Tetragonal Sr2Au2GeSi from first principles

Sr2Au2GeSi was built from Sr2Rh2GeSi (P4mm) by replacing Rh by Au.

The geometry is from r2SCAN (our DFT code, 500 eV cutoff) under symmetry constraints. Values from PBEsol (our DFT code) follow a separate relaxation.

Computing times, on virtual CPUs of a shared Intel Xeon server
Method | k-points | One run
r2SCAN (our DFT code) | 10×10×5 | 1.9 min on 1 CPU
PBEsol (our DFT code) | 10×10×5 | 77 s on 1 CPU
revTPSS (VASP) | 10×10×5 | not given
OFR2 (VASP) | 10×10×5 | not given
HSE06 (our DFT code) | 8×8×4 | 2 min on 4 CPUs
HISS (our DFT code) | 8×8×4 | 1.8 min on 4 CPUs
One run is the wall time to compute the 6-atom cell from scratch, at fixed geometry with those k-points, plus any analysis of its bands, orbitals and charges, which differs between methods.

The cell's proportions changed by 30% as it relaxed. The plasma energy is the unscreened one, from the bands' slopes on the Fermi surface, which was sampled on a fine grid of its own, and not on the k-mesh. It is not the plasmon's energy, which is shifted by transitions between bands. Among metals that have been measured, Drude fits to optical data mostly come within 10% of such values for simple and noble metals. They are up to about 40% lower for transition metals and their compounds, and lower still for strongly correlated ones. The mean over directions is a root mean square, and can be far from the value in any one direction: here the values in the basal plane and along c differ by a factor of up to 2.5. Spin-orbit coupling can matter with Au: in tests on metals with 5d elements, it lowered the plasma energy by 5% typically and 17% at most. The resistivity is only the part that phonons cause in a perfect, ordered crystal, by the Boltzmann equation with harmonic phonons and no thermal expansion. In tests, half of 74 compounds measured 1.1 to 2 times r2SCAN's value, or 1.2 to 2.1 times PBEsol's, in part from their defects. A quarter measured more, carbides often several times as much, and a few about a third less than was computed. Spin-orbit coupling is left out, and can matter with Au: in tests with Ta, W, Re, Ir and Pt, leaving it out put the resistivity 4 to 36% low. With a mean free path under about 3 nm a real metal's resistivity begins to saturate. That is left out, and may be why PBEsol puts titanium's and vanadium's about 25% high. The mean over directions is the inverse of the mean conductivity, and is near a polycrystal's value.

data_Sr2Au2GeSi
_symmetry_space_group_name_H-M 'P4mm'
_symmetry_Int_Tables_number 99
_cell_length_a 4.558
_cell_length_b 4.558
_cell_length_c 7.12
_cell_angle_alpha 90
_cell_angle_beta 90
_cell_angle_gamma 90
loop_
_atom_site_label
_atom_site_fract_x
_atom_site_fract_y
_atom_site_fract_z
Si1 0.5 0.5 0.8767
Ge1 0 0 0.4839
Sr1 0 0 0.0133
Sr2 0.5 0.5 0.3702
Au1 0 0.5 0.7009

Property | Method and value
Formation energy (eV/atom) | r2SCAN gives −0.516, PBEsol gives −0.521
Volume per atom (Å³) | r2SCAN gives 24.65, PBEsol gives 23.91
Resistivity from phonons at 300 K (mean over directions), in μΩ cm | PBEsol gives 81.1
Drude plasma energy (mean over directions), in eV | r2SCAN gives 3.90, PBEsol gives 3.77

It has no band gap in r2SCAN. It has none in HSE06 or HISS either.

At 0 K, r2SCAN finds an imaginary vibration in a supercell of 108 atoms, which may only come from too few k-points, though PBEsol finds no imaginary vibration in a supercell of 108 atoms.